Monoclinic In5BNAs5 from first principles

This crystal was derived from In5AlNAs5 (Cm; itself made from InAs by substitution) by replacing Al by B.

The geometry is from r2SCAN (VASP, 520 eV cutoff) under symmetry constraints. Values from PBEsol (Quantum ESPRESSO) and the machine-learned potential PET-OMat-S follow a separate relaxation.

Computing times, on virtual CPUs of a shared Intel Xeon server
Method | k-points | One run
r2SCAN (VASP) | 8×5×8 | not given
r2SCAN (GPAW) | 8×5×8 | 43 min on 8 CPUs
PBEsol (Quantum ESPRESSO) | 8×5×8 | not given
PET-OMat-S | n/a | under 1 s on 1 CPU
One run is the wall time to compute the 12-atom cell from scratch, at fixed geometry with those k-points, plus any analysis of its bands, orbitals and charges, which differs between methods.

A machine-learned potential finds that this structure, once disturbed, distorts and gains at least 17 meV per atom. The density of states is a broadened average over interpolated bands, and can be 20% or more from the value at the Fermi level itself.

The crystal is monoclinic, Cm (No. 8), with a = 20.643 Å, b = 4.096 Å, c = 7.084 Å, β = 109.1°. Its sites are N 2a (0.1430, 0, 0.809); B 2a (0.0677, 0, 0.744); As 2a (0.0158, 0, 0.964), 2a (0.5159, 0, 0.562), 2a (0.6701, 0, 0.336), 2a (0.3252, 0, 0.670), 2a (0.8297, 0, 0.147); In 2a (0.5386, 0, 0.214), 2a (0.1924, 0, 0.570), 2a (0.6901, 0, 0.985), 2a (0.8844, 0, 0.865), 2a (0.3770, 0, 0.384).

At 0 K, PET-OMat-S finds it unstable, with imaginary vibration at the zone centre (down to 69i cm⁻¹).

Property | Method and value
Formation energy (eV/atom) | r2SCAN gives −0.110, PBEsol gives 0.024, PET-OMat-S gives 0.010
Volume per atom (Å³) | r2SCAN gives 23.58, PBEsol gives 23.14, PET-OMat-S gives 24.36
Density of states within 0.4 eV of E_F (states/eV per atom) | r2SCAN gives 0.13, PBEsol gives 0.18

It has no band gap in r2SCAN.